Relaxed structures from a DFT study of interstitial Fe in Al2O3 (R-3c)

They can include metastable forms and reference structures, such as a clean host or a free molecule. Learned potentials proposed many of the starting structures, and made any amorphous part.

A periodic cell (Al32FeO48, charge +2), relaxed in r2SCAN:
81
Lattice="-4.7595 -8.2436 0 -9.5189 0 0 -4.7595 -2.7479 -8.6638" pbc="T T T"
Al -9.518 -8.258 -8.435
Al -11.911 -4.118 -8.435
Al -7.128 -4.116 -8.434
Al -14.278 -8.246 -8.294
O -13.339 -9.613 -7.555
O -8.594 -9.616 -7.58
O -15.931 -8.374 -7.555
O -11.155 -8.344 -7.564
O -8.762 -6.758 -7.634
O -13.564 -6.748 -7.555
O -10.992 -5.522 -7.634
O -6.234 -5.49 -7.564
O -13.548 -4.238 -7.58
O -8.805 -4.212 -7.633
O -11.167 -2.656 -7.565
O -6.415 -2.636 -7.58
Al -11.923 -6.873 -6.753
Al -7.127 -6.89 -6.752
Al -9.508 -2.73 -6.751
Al -4.759 -2.749 -6.752
Al -9.522 -5.5 -6.548
Al -16.664 -9.621 -6.253
Al -11.892 -9.624 -6.252
Al -14.278 -5.49 -6.252
O -15.007 -9.743 -5.412
O -10.254 -9.746 -5.413
O -12.618 -8.13 -5.412
O -7.869 -8.116 -5.41
O -15.208 -6.866 -5.412
O -10.389 -6.866 -5.417
O -12.611 -5.619 -5.41
O -7.893 -5.571 -5.414
O -10.269 -4.058 -5.417
O -5.472 -4.011 -5.413
O -8.076 -2.76 -5.409
O -12.83 -2.736 -5.414
Al -9.508 -8.307 -4.58
Al -14.278 -8.245 -4.572
Al -11.958 -4.102 -4.58
Al -7.089 -4.083 -4.58
Fe -9.517 -5.497 -4.331
Al -11.948 -6.912 -4.083
Al -7.078 -6.892 -4.083
Al -9.528 -2.686 -4.082
Al -4.759 -2.749 -4.092
O -10.961 -8.234 -3.254
O -6.426 -5.376 -3.253
O -3.828 -4.129 -3.251
O -11.167 -2.878 -3.254
O -6.419 -2.864 -3.251
O -4.03 -1.253 -3.251
O -6.207 -8.259 -3.249
O -13.566 -6.983 -3.249
O -8.767 -6.938 -3.247
O -11.142 -5.425 -3.249
O -8.647 -4.127 -3.246
O -8.783 -1.247 -3.25
Al -4.759 -5.504 -2.41
Al -7.145 -1.371 -2.411
Al -2.373 -1.373 -2.41
Al -9.518 -5.496 -2.115
Al -9.529 -8.265 -1.911
Al -14.278 -8.245 -1.91
Al -11.911 -4.103 -1.912
Al -7.115 -4.121 -1.911
O -12.623 -8.359 -1.083
O -7.871 -8.339 -1.098
O -5.489 -6.756 -1.083
O -12.803 -5.504 -1.099
O -5.473 -4.247 -1.108
O -7.883 -2.65 -1.099
O -3.106 -2.62 -1.108
O -10.444 -1.379 -1.083
O -5.698 -1.382 -1.108
O -10.234 -6.784 -1.03
O -8.047 -5.473 -1.03
O -10.276 -4.236 -1.03
Al -4.759 -2.749 -0.369
Al -11.91 -6.879 -0.228
Al -7.127 -6.877 -0.228
Al -9.52 -2.736 -0.229

A periodic cell (Al32FeO48, charge +2, atomic moments summing to 2 μB), relaxed in r2SCAN:
81
Lattice="-4.7595 -8.2436 0 -9.5189 0 0 -4.7595 -2.7479 -8.6638" pbc="T T T"
Al -9.519 -8.263 -8.436
Al -11.909 -4.117 -8.434
Al -7.126 -4.118 -8.438
Al -14.275 -8.244 -8.286
O -13.34 -9.615 -7.552
O -8.594 -9.62 -7.577
O -15.93 -8.375 -7.551
O -11.158 -8.353 -7.573
O -8.758 -6.762 -7.646
O -13.555 -6.748 -7.552
O -10.986 -5.522 -7.636
O -6.222 -5.491 -7.575
O -13.543 -4.237 -7.578
O -8.804 -4.21 -7.637
O -11.166 -2.659 -7.56
O -6.415 -2.641 -7.582
Al -11.912 -6.879 -6.751
Al -7.12 -6.883 -6.757
Al -4.759 -2.753 -6.752
Al -9.506 -2.731 -6.752
Al -9.508 -5.508 -6.561
Al -16.663 -9.624 -6.25
Al -11.892 -9.627 -6.255
Al -14.27 -5.492 -6.254
O -10.402 -6.894 -5.452
O -7.848 -5.571 -5.458
O -15.005 -9.751 -5.409
O -10.256 -9.754 -5.416
O -12.622 -8.137 -5.411
O -7.869 -8.118 -5.411
O -15.196 -6.873 -5.418
O -12.606 -5.62 -5.403
O -10.267 -4.076 -5.405
O -5.463 -4.013 -5.416
O -8.078 -2.765 -5.408
O -12.827 -2.736 -5.41
Al -9.515 -8.315 -4.592
Al -14.278 -8.248 -4.572
Al -11.967 -4.102 -4.566
Al -7.076 -4.082 -4.586
Fe -9.518 -5.497 -4.331
Al -11.961 -6.913 -4.077
Al -7.07 -6.893 -4.097
Al -9.522 -2.68 -4.071
Al -4.759 -2.747 -4.091
O -6.21 -8.259 -3.253
O -10.959 -8.23 -3.255
O -8.77 -6.919 -3.258
O -6.432 -5.374 -3.26
O -11.168 -2.877 -3.253
O -6.415 -2.857 -3.252
O -4.032 -1.244 -3.254
O -13.574 -6.982 -3.247
O -11.188 -5.424 -3.205
O -8.635 -4.1 -3.211
O -3.841 -4.121 -3.245
O -8.781 -1.241 -3.247
Al -4.767 -5.503 -2.41
Al -7.145 -1.368 -2.409
Al -2.374 -1.371 -2.413
Al -9.53 -5.487 -2.102
Al -9.531 -8.263 -1.911
Al -14.279 -8.242 -1.911
Al -11.917 -4.111 -1.906
Al -7.126 -4.115 -1.912
O -12.622 -8.354 -1.081
O -7.872 -8.336 -1.103
O -5.495 -6.757 -1.085
O -12.816 -5.504 -1.088
O -5.482 -4.247 -1.111
O -7.879 -2.642 -1.091
O -3.107 -2.62 -1.112
O -10.443 -1.375 -1.086
O -5.697 -1.38 -1.111
O -10.233 -6.785 -1.026
O -8.052 -5.473 -1.027
O -10.28 -4.232 -1.018
Al -4.762 -2.751 -0.377
Al -11.911 -6.876 -0.225
Al -7.128 -6.877 -0.23
Al -9.518 -2.732 -0.227

A periodic cell (Al32FeO48, charge +2, atomic moments summing to 3.9 μB), relaxed in r2SCAN:
81
Lattice="-4.7595 -8.2436 0 -9.5189 0 0 -4.7595 -2.7479 -8.6638" pbc="T T T"
Al -9.512 -8.271 -8.434
Al -11.904 -4.124 -8.434
Al -7.119 -4.127 -8.434
Al -14.271 -8.254 -8.274
O -8.591 -9.624 -7.574
O -11.15 -8.366 -7.567
O -8.75 -6.77 -7.647
O -10.985 -5.535 -7.647
O -6.215 -5.497 -7.568
O -13.535 -4.246 -7.573
O -8.799 -4.216 -7.644
O -11.168 -2.659 -7.567
O -6.406 -2.653 -7.573
O -13.334 -9.629 -7.548
O -15.93 -8.379 -7.548
O -13.548 -6.756 -7.547
Al -11.902 -6.89 -6.751
Al -7.118 -6.887 -6.751
Al -4.752 -2.759 -6.75
Al -9.513 -2.743 -6.751
Al -9.511 -5.506 -6.568
Al -16.659 -9.625 -6.249
Al -11.89 -9.64 -6.249
Al -14.262 -5.502 -6.249
O -10.397 -6.908 -5.45
O -10.254 -9.765 -5.41
O -15.002 -9.745 -5.409
O -12.616 -8.145 -5.409
O -7.865 -8.119 -5.403
O -15.195 -6.877 -5.409
O -12.596 -5.628 -5.402
O -7.853 -5.573 -5.449
O -10.282 -4.039 -5.45
O -5.452 -4.022 -5.41
O -8.073 -2.776 -5.402
O -12.826 -2.735 -5.41
Al -14.272 -8.255 -4.575
Al -9.506 -8.332 -4.583
Al -11.96 -4.099 -4.581
Al -7.065 -4.089 -4.581
Fe -9.511 -5.507 -4.329
Al -11.958 -6.925 -4.077
Al -7.063 -6.915 -4.078
Al -4.751 -2.759 -4.083
Al -9.516 -2.682 -4.075
O -10.949 -8.238 -3.256
O -6.427 -5.387 -3.256
O -11.158 -2.895 -3.256
O -6.197 -8.279 -3.248
O -13.571 -6.992 -3.248
O -8.74 -6.976 -3.209
O -11.169 -5.441 -3.209
O -8.625 -4.106 -3.208
O -3.828 -4.137 -3.249
O -6.407 -2.869 -3.249
O -4.02 -1.27 -3.249
O -8.768 -1.249 -3.249
Al -4.761 -5.512 -2.41
Al -7.133 -1.375 -2.409
Al -2.363 -1.389 -2.409
Al -9.511 -5.509 -2.091
Al -14.271 -8.254 -1.908
Al -9.51 -8.272 -1.907
Al -11.904 -4.127 -1.907
Al -7.12 -4.124 -1.907
O -12.616 -8.361 -1.085
O -7.855 -8.356 -1.091
O -5.487 -6.769 -1.085
O -12.807 -5.517 -1.09
O -5.474 -4.258 -1.111
O -7.872 -2.648 -1.091
O -3.092 -2.636 -1.111
O -10.432 -1.39 -1.084
O -5.689 -1.386 -1.11
O -10.223 -6.799 -1.013
O -8.038 -5.479 -1.011
O -10.272 -4.245 -1.011
Al -4.751 -2.761 -0.384
Al -11.903 -6.887 -0.224
Al -7.119 -6.89 -0.223
Al -9.51 -2.743 -0.224

A periodic cell (Al32FeO48, charge +4, atomic moments summing to 1.9 μB), relaxed in r2SCAN:
81
Lattice="-4.7595 -8.2436 0 -9.5189 0 0 -4.7595 -2.7479 -8.6638" pbc="T T T"
Al -9.521 -8.266 -8.432
Al -11.933 -4.122 -8.432
Al -7.138 -4.105 -8.432
Al -14.29 -8.244 -8.257
O -8.599 -9.617 -7.576
O -8.757 -6.759 -7.647
O -11.012 -5.538 -7.647
O -13.564 -4.244 -7.577
O -8.824 -4.194 -7.646
O -6.43 -2.629 -7.577
O -13.333 -9.596 -7.547
O -15.938 -8.399 -7.547
O -11.148 -8.326 -7.542
O -13.6 -6.739 -7.547
O -6.272 -5.483 -7.543
O -11.173 -2.681 -7.543
Al -11.968 -6.869 -6.787
Al -7.125 -6.922 -6.787
Al -9.5 -2.701 -6.787
Al -4.771 -2.75 -6.763
Al -9.531 -5.497 -6.624
Al -16.68 -9.628 -6.254
Al -11.897 -9.623 -6.254
Al -14.294 -5.483 -6.254
O -15.02 -9.763 -5.415
O -10.272 -9.756 -5.408
O -12.613 -8.12 -5.414
O -7.881 -8.093 -5.397
O -15.239 -6.854 -5.415
O -10.312 -6.811 -5.385
O -12.604 -5.631 -5.398
O -8.001 -5.519 -5.383
O -10.278 -4.165 -5.384
O -5.473 -4.011 -5.408
O -8.11 -2.77 -5.397
O -12.848 -2.726 -5.408
Al -9.512 -8.357 -4.583
Al -14.291 -8.245 -4.576
Al -12.018 -4.085 -4.583
Al -7.064 -4.049 -4.582
Fe -9.531 -5.497 -4.329
Al -11.997 -6.945 -4.076
Al -7.044 -6.909 -4.075
Al -4.771 -2.749 -4.082
Al -9.55 -2.637 -4.075
O -10.952 -8.224 -3.261
O -13.588 -6.984 -3.25
O -8.784 -6.829 -3.274
O -11.06 -5.475 -3.275
O -6.458 -5.364 -3.261
O -8.75 -4.184 -3.274
O -11.181 -2.902 -3.261
O -6.214 -8.269 -3.25
O -3.823 -4.14 -3.244
O -6.449 -2.874 -3.244
O -8.79 -1.238 -3.249
O -4.042 -1.231 -3.243
Al -4.768 -5.512 -2.405
Al -7.165 -1.372 -2.404
Al -2.381 -1.366 -2.404
Al -9.53 -5.498 -2.034
Al -9.562 -8.294 -1.871
Al -14.29 -8.245 -1.895
Al -11.937 -4.072 -1.871
Al -7.094 -4.126 -1.871
O -12.632 -8.365 -1.081
O -7.889 -8.314 -1.115
O -5.498 -6.75 -1.081
O -12.791 -5.511 -1.115
O -5.462 -4.256 -1.111
O -7.914 -2.669 -1.116
O -3.123 -2.596 -1.111
O -10.463 -1.378 -1.082
O -5.729 -1.399 -1.111
O -10.237 -6.801 -1.012
O -8.049 -5.457 -1.011
O -10.305 -4.236 -1.011
Al -4.772 -2.75 -0.401
Al -11.924 -6.89 -0.226
Al -7.129 -6.874 -0.226
Al -9.541 -2.729 -0.226

A periodic cell (Al32FeO48, atomic moments summing to 2 μB), relaxed in r2SCAN:
81
Lattice="-4.7595 -8.2436 0 -9.5189 0 0 -4.7595 -2.7479 -8.6638" pbc="T T T"
Al -9.526 -8.253 -8.428
Al -11.903 -4.115 -8.428
Al -7.13 -4.126 -8.427
Al -14.277 -8.245 -8.343
O -13.355 -9.624 -7.572
O -8.604 -9.616 -7.579
O -15.932 -8.356 -7.573
O -11.178 -8.368 -7.594
O -13.547 -6.756 -7.573
O -8.776 -6.758 -7.611
O -10.984 -5.512 -7.61
O -6.201 -5.499 -7.597
O -13.544 -4.23 -7.578
O -8.799 -4.225 -7.608
O -11.177 -2.624 -7.596
O -6.411 -2.644 -7.579
Al -11.91 -6.89 -6.737
Al -7.118 -6.872 -6.738
Al -9.531 -2.734 -6.737
Al -4.76 -2.75 -6.736
Al -9.524 -5.501 -6.449
Al -16.662 -9.618 -6.251
Al -11.897 -9.625 -6.25
Al -14.276 -5.493 -6.25
O -10.495 -6.991 -5.47
O -7.721 -5.596 -5.479
O -10.334 -3.903 -5.478
O -15.011 -9.701 -5.417
O -10.252 -9.746 -5.415
O -12.65 -8.154 -5.419
O -7.867 -8.129 -5.422
O -15.168 -6.884 -5.418
O -12.623 -5.614 -5.42
O -5.472 -4.008 -5.415
O -8.069 -2.752 -5.42
O -12.833 -2.736 -5.416
Al -9.509 -8.274 -4.571
Al -14.277 -8.245 -4.568
Al -11.929 -4.115 -4.573
Al -7.119 -4.103 -4.572
Fe -9.494 -5.484 -4.326
Al -11.919 -6.893 -4.091
Al -7.11 -6.879 -4.092
Al -9.527 -2.719 -4.09
Al -4.76 -2.749 -4.095
O -6.205 -8.257 -3.248
O -10.97 -8.243 -3.243
O -8.707 -7.103 -3.191
O -13.565 -6.984 -3.248
O -11.305 -5.398 -3.195
O -6.416 -5.38 -3.244
O -3.866 -4.113 -3.245
O -8.539 -3.984 -3.181
O -11.171 -2.866 -3.243
O -6.384 -2.838 -3.244
O -4.026 -1.297 -3.244
O -8.784 -1.244 -3.249
Al -4.763 -5.501 -2.413
Al -7.141 -1.37 -2.413
Al -2.374 -1.376 -2.412
Al -9.523 -5.499 -2.209
Al -9.507 -8.265 -1.926
Al -14.278 -8.245 -1.927
Al -11.92 -4.123 -1.926
Al -7.13 -4.103 -1.926
O -12.628 -8.35 -1.084
O -7.861 -8.372 -1.067
O -10.241 -6.773 -1.055
O -5.495 -6.764 -1.085
O -12.835 -5.497 -1.069
O -8.057 -5.485 -1.054
O -10.264 -4.239 -1.052
O -5.491 -4.24 -1.091
O -7.86 -2.625 -1.066
O -3.106 -2.64 -1.09
O -10.434 -1.379 -1.085
O -5.683 -1.371 -1.09
Al -4.76 -2.75 -0.318
Al -11.909 -6.87 -0.235
Al -7.136 -6.881 -0.236
Al -9.513 -2.742 -0.235

A periodic cell (Al32FeO48, charge -2, atomic moments summing to 2 μB), relaxed in r2SCAN:
81
Lattice="-4.7595 -8.2436 0 -9.5189 0 0 -4.7595 -2.7479 -8.6638" pbc="T T T"
Al -11.91 -4.103 -8.467
Al -9.567 -8.267 -8.448
Al -14.296 -8.203 -8.332
Al -7.125 -4.176 -8.333
O -11.027 -5.503 -7.658
O -13.372 -9.633 -7.625
O -8.614 -9.648 -7.644
O -15.943 -8.352 -7.597
O -11.184 -8.381 -7.596
O -8.811 -6.779 -7.634
O -6.199 -5.527 -7.598
O -13.546 -4.219 -7.597
O -8.869 -4.244 -7.64
O -6.407 -2.667 -7.555
O -11.179 -2.642 -7.596
O -13.606 -6.717 -7.526
Al -11.95 -6.886 -6.792
Al -9.516 -2.753 -6.756
Al -4.764 -2.747 -6.753
Al -7.165 -6.883 -6.655
Al -9.565 -5.501 -6.473
Al -16.651 -9.654 -6.304
Al -11.887 -9.612 -6.317
Al -14.315 -5.495 -6.241
O -7.835 -5.411 -5.697
O -7.868 -8.23 -5.566
O -10.575 -6.928 -5.584
O -12.694 -8.154 -5.452
O -15.011 -9.733 -5.445
O -10.239 -9.714 -5.429
O -15.234 -6.853 -5.409
O -12.664 -5.597 -5.441
O -10.279 -4.004 -5.447
O -5.479 -3.988 -5.427
O -12.824 -2.749 -5.44
O -8.072 -2.727 -5.443
Al -9.463 -8.168 -4.662
Al -14.344 -8.216 -4.588
Al -11.94 -4.126 -4.589
Al -7.131 -4.128 -4.608
Fe -9.334 -5.835 -4.257
Al -11.914 -6.898 -4.126
Al -9.52 -2.713 -4.108
Al -4.761 -2.693 -4.11
Al -7.332 -6.891 -3.729
O -11.013 -8.25 -3.263
O -13.579 -6.98 -3.273
O -11.3 -5.37 -3.299
O -6.385 -5.313 -3.254
O -3.87 -4.087 -3.275
O -11.16 -2.868 -3.27
O -6.39 -2.811 -3.262
O -8.792 -1.242 -3.269
O -6.213 -8.305 -3.24
O -8.55 -4.013 -3.24
O -3.997 -1.239 -3.24
Al -4.757 -5.482 -2.44
Al -7.14 -1.341 -2.436
Al -2.372 -1.436 -2.341
Al -9.346 -5.55 -2.155
O -8.082 -6.942 -2.115
Al -11.879 -4.176 -1.968
Al -14.287 -8.256 -1.943
Al -9.452 -8.217 -1.948
Al -7.11 -4.038 -1.932
O -12.632 -8.331 -1.103
O -5.515 -6.769 -1.111
O -12.843 -5.519 -1.121
O -10.261 -4.24 -1.083
O -5.476 -4.223 -1.111
O -3.084 -2.76 -1.104
O -7.873 -2.569 -1.105
O -10.399 -1.408 -1.09
O -5.683 -1.358 -1.124
O -10.26 -6.758 -1.028
O -3.108 -0.422 -0.905
O -8.034 -5.163 -0.826
Al -7.258 -6.912 -0.442
Al -11.916 -6.852 -0.259
Al -4.738 -2.738 -0.344
Al -9.511 -2.753 -0.243

A periodic cell (Al32FeO48, charge -4), relaxed in r2SCAN:
81
Lattice="-4.7595 -8.2436 0 -9.5189 0 0 -4.7595 -2.7479 -8.6638" pbc="T T T"
Al -9.535 -8.252 -8.407
Al -11.91 -4.154 -8.351
Al -14.241 -8.246 -8.343
Al -7.157 -4.295 -8.213
O -15.381 -5.606 -7.926
O -8.986 -4.098 -7.773
O -13.362 -9.628 -7.586
O -11.157 -8.409 -7.553
O -13.411 -6.846 -7.575
O -8.766 -6.811 -7.565
O -6.403 -2.696 -7.57
O -8.607 -9.596 -7.54
O -15.916 -8.391 -7.543
O -10.933 -5.532 -7.514
O -11.213 -2.616 -7.537
O -13.435 -4.123 -7.444
Al -7.016 -6.835 -6.798
Al -11.852 -6.886 -6.717
Al -9.557 -2.738 -6.743
Al -4.743 -2.736 -6.694
Al -14.175 -5.493 -6.458
O -7.456 -5.107 -6.501
Al -11.908 -9.548 -6.263
Al -16.693 -9.573 -6.199
Al -9.371 -5.589 -6.194
O -15.166 -6.781 -5.548
O -8.089 -2.606 -5.522
O -10.273 -9.755 -5.399
O -15.045 -9.647 -5.389
O -12.695 -8.122 -5.407
O -7.909 -8.1 -5.411
O -10.518 -7.028 -5.418
O -12.609 -5.605 -5.416
O -5.426 -4.012 -5.424
O -10.331 -3.903 -5.43
O -12.837 -2.699 -5.353
Al -7.204 -4.144 -5.032
Al -14.386 -8.102 -4.572
Al -11.926 -4.109 -4.568
Al -9.528 -8.304 -4.523
Al -11.914 -6.931 -4.103
Fe -8.996 -4.825 -4.088
Al -9.53 -2.589 -4.055
Al -4.82 -2.827 -4.05
Al -7.424 -6.574 -3.891
O -6.274 -8.173 -3.266
O -11.186 -5.44 -3.264
O -11.271 -2.838 -3.254
O -8.789 -1.116 -3.289
O -11.049 -8.332 -3.235
O -13.534 -6.946 -3.233
O -3.829 -4.158 -3.221
O -6.437 -2.87 -3.224
O -4.071 -1.404 -3.192
O -8.895 -7.309 -3.086
O -6.204 -5.535 -3.103
O -9.004 -3.458 -2.584
Al -7.358 -4.309 -2.386
Al -7.182 -1.441 -2.351
Al -2.384 -1.346 -2.377
Al -4.698 -5.501 -2.304
Al -9.548 -5.769 -2.231
Al -14.276 -8.218 -1.956
Al -11.914 -4.161 -1.939
Al -9.541 -8.417 -1.846
O -10.404 -1.38 -1.226
O -7.849 -8.42 -1.068
O -12.648 -8.334 -1.061
O -12.794 -5.547 -1.059
O -5.727 -1.442 -1.072
O -10.272 -6.931 -1.004
O -5.458 -6.825 -0.991
O -8.068 -5.586 -1.028
O -10.37 -4.505 -1.017
O -5.434 -4.282 -1.026
O -3.093 -2.7 -1.013
O -7.785 -2.559 -0.928
Al -9.519 -2.901 -0.788
Al -7.131 -6.959 -0.226
Al -11.911 -6.917 -0.185
Al -4.806 -2.787 -0.215

A periodic cell (Al32FeO48, charge -3, atomic moments summing to 1.1 μB), relaxed in r2SCAN:
81
Lattice="-4.7595 -8.2436 0 -9.5189 0 0 -4.7595 -2.7479 -8.6638" pbc="T T T"
Al -11.909 -4.098 -8.472
Al -9.563 -8.251 -8.435
Al -14.3 -8.196 -8.367
Al -7.145 -4.188 -8.322
O -8.626 -9.662 -7.667
O -13.372 -9.625 -7.632
O -11.187 -8.386 -7.594
O -15.941 -8.344 -7.612
O -8.831 -6.764 -7.615
O -11.04 -5.491 -7.639
O -6.2 -5.529 -7.598
O -13.552 -4.218 -7.601
O -8.894 -4.228 -7.639
O -6.419 -2.666 -7.562
O -11.182 -2.631 -7.611
O -13.611 -6.717 -7.527
Al -11.956 -6.883 -6.778
Al -4.772 -2.75 -6.759
Al -9.518 -2.733 -6.763
Al -7.195 -6.89 -6.623
Al -9.594 -5.449 -6.406
Al -16.64 -9.678 -6.328
Al -11.895 -9.607 -6.306
Al -14.327 -5.503 -6.241
O -7.841 -5.367 -5.746
O -7.887 -8.293 -5.633
O -10.59 -6.949 -5.567
O -15.009 -9.707 -5.453
O -12.701 -8.154 -5.46
O -10.324 -3.919 -5.477
O -12.838 -2.758 -5.454
O -10.247 -9.735 -5.436
O -15.241 -6.853 -5.399
O -12.674 -5.594 -5.448
O -5.492 -3.996 -5.426
O -8.075 -2.717 -5.449
Al -9.412 -8.236 -4.666
Al -14.33 -8.208 -4.585
Al -7.157 -4.151 -4.598
Al -11.945 -4.123 -4.598
Fe -9.181 -6.075 -4.289
Al -11.859 -6.897 -4.108
Al -9.533 -2.712 -4.119
Al -4.777 -2.714 -4.111
Al -7.251 -6.868 -3.634
O -11.07 -8.301 -3.267
O -13.565 -6.974 -3.271
O -11.324 -5.328 -3.322
O -3.879 -4.074 -3.273
O -8.549 -3.985 -3.255
O -11.17 -2.847 -3.269
O -6.392 -2.817 -3.258
O -8.803 -1.245 -3.268
O -6.191 -8.314 -3.225
O -6.335 -5.285 -3.223
O -3.998 -1.265 -3.249
Al -4.727 -5.475 -2.421
Al -7.155 -1.361 -2.428
Al -2.384 -1.433 -2.324
Al -9.337 -5.555 -2.215
O -8.014 -6.943 -2.054
Al -9.471 -8.152 -2.031
Al -11.871 -4.164 -1.979
Al -14.28 -8.256 -1.938
Al -7.106 -4.039 -1.927
O -12.637 -8.331 -1.098
O -5.496 -6.765 -1.1
O -12.835 -5.508 -1.121
O -10.261 -4.229 -1.097
O -5.474 -4.212 -1.089
O -3.089 -2.771 -1.092
O -7.874 -2.565 -1.101
O -10.396 -1.407 -1.086
O -5.688 -1.351 -1.129
O -10.263 -6.745 -1.022
O -3.12 -0.447 -0.903
O -8.04 -5.138 -0.829
Al -7.246 -6.92 -0.411
Al -11.916 -6.844 -0.265
Al -4.745 -2.723 -0.319
Al -9.515 -2.755 -0.242

A periodic cell (Al32FeO48, charge -1, atomic moments summing to 1.2 μB), relaxed in r2SCAN:
81
Lattice="-4.7595 -8.2436 0 -9.5189 0 0 -4.7595 -2.7479 -8.6638" pbc="T T T"
Al -11.912 -4.104 -8.454
Al -9.569 -8.272 -8.447
Al -7.114 -4.154 -8.353
Al -14.299 -8.214 -8.335
O -11.019 -5.509 -7.654
O -13.376 -9.64 -7.625
O -8.61 -9.629 -7.616
O -15.945 -8.354 -7.577
O -11.191 -8.379 -7.611
O -8.795 -6.784 -7.623
O -6.221 -5.512 -7.571
O -8.832 -4.259 -7.608
O -13.549 -4.222 -7.589
O -6.401 -2.664 -7.558
O -11.178 -2.642 -7.589
O -13.608 -6.719 -7.537
Al -11.956 -6.898 -6.8
Al -7.145 -6.883 -6.677
Al -9.518 -2.753 -6.748
Al -4.766 -2.745 -6.75
Al -9.569 -5.521 -6.492
Al -16.657 -9.635 -6.278
Al -11.891 -9.619 -6.335
Al -14.307 -5.491 -6.236
O -10.589 -6.962 -5.582
O -7.853 -8.177 -5.477
O -7.832 -5.512 -5.53
O -15.012 -9.735 -5.434
O -10.246 -9.72 -5.43
O -12.696 -8.163 -5.449
O -15.224 -6.857 -5.404
O -12.652 -5.6 -5.432
O -10.277 -4 -5.442
O -5.472 -3.99 -5.415
O -12.823 -2.74 -5.427
O -8.066 -2.742 -5.437
Al -9.52 -8.183 -4.662
Al -14.336 -8.227 -4.584
Al -11.93 -4.122 -4.591
Al -7.108 -4.096 -4.583
Fe -9.435 -5.743 -4.326
Al -11.937 -6.908 -4.138
Al -9.513 -2.712 -4.1
Al -4.745 -2.695 -4.108
Al -7.308 -6.886 -3.89
O -10.962 -8.22 -3.259
O -13.572 -6.981 -3.272
O -11.222 -5.414 -3.289
O -6.403 -5.326 -3.264
O -3.842 -4.107 -3.272
O -11.156 -2.879 -3.263
O -6.377 -2.809 -3.253
O -8.778 -1.243 -3.263
O -6.21 -8.297 -3.25
O -8.548 -4.022 -3.218
O -4.005 -1.218 -3.245
Al -4.765 -5.491 -2.443
Al -2.369 -1.421 -2.364
Al -7.128 -1.331 -2.43
O -8.181 -6.952 -2.3
Al -9.378 -5.523 -2.182
Al -11.884 -4.166 -1.955
Al -14.285 -8.255 -1.945
Al -9.458 -8.24 -1.899
Al -7.111 -4.042 -1.923
O -12.628 -8.333 -1.101
O -5.526 -6.767 -1.123
O -12.837 -5.52 -1.118
O -10.267 -4.236 -1.071
O -5.472 -4.229 -1.115
O -3.089 -2.728 -1.109
O -7.867 -2.576 -1.095
O -10.408 -1.402 -1.087
O -5.678 -1.362 -1.108
O -10.258 -6.751 -1.029
O -8.042 -5.216 -0.866
O -3.107 -0.363 -0.92
Al -7.269 -6.892 -0.485
Al -4.734 -2.749 -0.344
Al -11.917 -6.856 -0.247
Al -9.51 -2.748 -0.24

A periodic cell (Al32FeO48, charge -1, atomic moments summing to 2.8 μB), relaxed in r2SCAN:
81
Lattice="-4.7595 -8.2436 0 -9.5189 0 0 -4.7595 -2.7479 -8.6638" pbc="T T T"
Al -11.913 -4.109 -8.453
Al -9.546 -8.255 -8.445
Al -7.136 -4.142 -8.393
Al -14.288 -8.239 -8.315
O -8.851 -4.223 -7.654
O -13.365 -9.633 -7.567
O -8.614 -9.637 -7.622
O -15.936 -8.353 -7.583
O -11.186 -8.383 -7.603
O -8.799 -6.769 -7.634
O -11.011 -5.5 -7.649
O -6.196 -5.508 -7.612
O -13.547 -4.224 -7.589
O -6.412 -2.651 -7.561
O -11.177 -2.648 -7.582
O -13.593 -6.735 -7.544
Al -11.952 -6.878 -6.791
Al -7.147 -6.872 -6.704
Al -9.515 -2.76 -6.736
Al -4.76 -2.748 -6.745
Al -9.541 -5.501 -6.456
Al -16.632 -9.663 -6.288
Al -11.897 -9.614 -6.264
Al -14.306 -5.489 -6.239
O -7.771 -5.406 -5.696
O -10.603 -6.943 -5.594
O -7.811 -8.221 -5.522
O -15 -9.747 -5.423
O -10.239 -9.72 -5.431
O -12.687 -8.157 -5.43
O -15.227 -6.858 -5.391
O -12.659 -5.598 -5.419
O -10.268 -4.017 -5.434
O -5.461 -3.985 -5.418
O -12.815 -2.751 -5.428
O -8.065 -2.737 -5.413
Al -9.47 -8.187 -4.709
Al -14.312 -8.238 -4.576
Al -11.923 -4.128 -4.577
Al -7.108 -4.115 -4.602
Fe -9.287 -5.862 -4.271
Al -11.903 -6.898 -4.115
Al -9.514 -2.73 -4.088
Al -4.75 -2.705 -4.1
Al -7.221 -6.916 -3.95
O -13.563 -6.983 -3.258
O -6.394 -5.346 -3.262
O -3.854 -4.095 -3.255
O -11.164 -2.864 -3.255
O -6.394 -2.831 -3.261
O -8.786 -1.254 -3.252
O -4.01 -1.236 -3.254
O -6.201 -8.285 -3.246
O -10.978 -8.233 -3.24
O -11.244 -5.384 -3.238
O -8.572 -4.059 -3.209
O -8.431 -6.95 -2.585
Al -4.761 -5.491 -2.435
Al -7.135 -1.355 -2.429
Al -2.38 -1.386 -2.382
Al -9.481 -5.494 -2.142
Al -14.282 -8.248 -1.934
Al -9.497 -8.236 -1.919
Al -11.911 -4.132 -1.944
Al -7.129 -4.091 -1.93
O -12.634 -8.343 -1.088
O -5.52 -6.762 -1.108
O -12.844 -5.501 -1.1
O -10.276 -4.225 -1.056
O -5.489 -4.231 -1.107
O -3.106 -2.67 -1.102
O -7.877 -2.61 -1.092
O -10.423 -1.386 -1.089
O -5.692 -1.366 -1.115
O -7.847 -8.467 -0.973
O -10.275 -6.756 -1
O -8.048 -5.341 -0.903
Al -7.176 -6.885 -0.271
Al -4.764 -2.741 -0.329
Al -11.927 -6.855 -0.24
Al -9.521 -2.738 -0.234
